Relaxed structures: HgS

The amount of Ga in HgS was varied, by putting it in place of one Hg atom (site 1 of 3) in cells of 36 and 12 atoms. In each cell the atoms and the lattice relaxed.

HgS (P63mc), relaxed in revPBE (ABINIT):
{"group": "P6_3mc", "cell": {"a": 4.286, "c": 21.008}, "sites": [["Hg", "2a", 0, 0, 0.0001], ["Hg", "2b", "1/3", "2/3", 0.3334], ["Hg", "2b", "1/3", "2/3", 0.6668], ["S", "2a", 0, 0, 0.3749], ["S", "2b", "1/3", "2/3", 0.2083], ["S", "2b", "1/3", "2/3", 0.5416]]}

Ga substituting for Hg (site 1 of 3) in HgS (P63mc), 5.56% Ga, relaxed in PBEsol (VASP):
{"group": "P31m", "cell": {"a": 7.208, "c": 20.306}, "sites": [["Ga", "1a", 0, 0, 0.8338], ["Hg", "1a", 0, 0, 0.1693], ["Hg", "2b", "1/3", "2/3", 0.1647], ["Hg", "2b", "1/3", "2/3", 0.8329], ["Hg", "3c", 0, 0.3231, 0.6658], ["Hg", "3c", 0, 0.3359, 0.3333], ["Hg", "3c", 0, 0.6655, 0.5003], ["Hg", "3c", 0, 0.6673, 0.9989], ["S", "1a", 0, 0, 0.2934], ["S", "1a", 0, 0, 0.9477], ["S", "2b", "1/3", "2/3", 0.2905], ["S", "2b", "1/3", "2/3", 0.9577], ["S", "3c", 0, 0.3055, 0.7959], ["S", "3c", 0, 0.3324, 0.4595], ["S", "3c", 0, 0.6591, 0.6278], ["S", "3c", 0, 0.67, 0.1232]]}

Ga substituting for Hg (site 1 of 3) in HgS (P63mc), 5.56% Ga, relaxed in AM05 (SIESTA):
{"group": "P31m", "cell": {"a": 7.261, "c": 20.381}, "sites": [["Ga", "1a", 0, 0, 0.8333], ["Hg", "1a", 0, 0, 0.1699], ["Hg", "2b", "1/3", "2/3", 0.1642], ["Hg", "2b", "1/3", "2/3", 0.8336], ["Hg", "3c", 0, 0.3321, 0.9986], ["Hg", "3c", 0, 0.3343, 0.4998], ["Hg", "3c", 0, 0.6634, 0.3332], ["Hg", "3c", 0, 0.6802, 0.6656], ["S", "1a", 0, 0, 0.2942], ["S", "1a", 0, 0, 0.9486], ["S", "2b", "1/3", "2/3", 0.2905], ["S", "2b", "1/3", "2/3", 0.9585], ["S", "3c", 0, 0.3295, 0.1235], ["S", "3c", 0, 0.3426, 0.6276], ["S", "3c", 0, 0.6675, 0.4597], ["S", "3c", 0, 0.6913, 0.7954]]}

Ga substituting for Hg (site 1 of 3) in HgS (P63mc), 16.7% Ga, relaxed in PBEsol (VASP):
12
Lattice="4.1581 0 0 -2.079 -3.601 0 0 0 -20.0755" pbc="T T T"
S 0 0 -17.671
Hg 2.079 -1.2 -16.774
S 2.079 -1.2 -14.243
Hg 0 -2.401 -13.381
S 0 -2.401 -10.821
Hg 0 0 -9.991
S 0 0 -7.395
Hg 0 -2.401 -6.609
S 0 -2.401 -3.955
Ga 2.079 -1.2 -3.391
S 2.079 -1.2 -1.057
Hg 0 0 -0.108

Ga substituting for Hg (site 1 of 3) in HgS (P63mc), 16.7% Ga, relaxed in revPBE (ABINIT):
12
Lattice="4.2862 0 0 -2.1431 -3.7119 0 0 0 -20.7207" pbc="T T T"
S 0 0 -18.233
Hg 2.143 -1.237 -17.304
S 2.143 -1.237 -14.701
Hg 0 -2.475 -13.824
S 0 -2.475 -11.175
Hg 0 0 -10.345
S 0 0 -7.641
Hg 0 -2.475 -6.872
S 0 -2.475 -4.08
Ga 2.143 -1.237 -3.455
S 2.143 -1.237 -1.074
Hg 0 0 -0.079

Ga substituting for Hg (site 1 of 3) in HgS (P63mc), 16.7% Ga, relaxed in AM05 (SIESTA):
12
Lattice="4.2082 0 0 -2.1041 -3.6445 0 0 0 -20.0312" pbc="T T T"
S 0 0 -17.612
Hg 2.104 -1.215 -16.765
S 2.104 -1.215 -14.202
Hg 0 -2.43 -13.369
S 0 -2.43 -10.794
Hg 0 0 -9.98
S 0 0 -7.384
Hg 0 -2.43 -6.565
S 0 -2.43 -3.94
Ga 2.104 -1.215 -3.415
S 2.104 -1.215 -0.996
Hg 0 0 -0.142
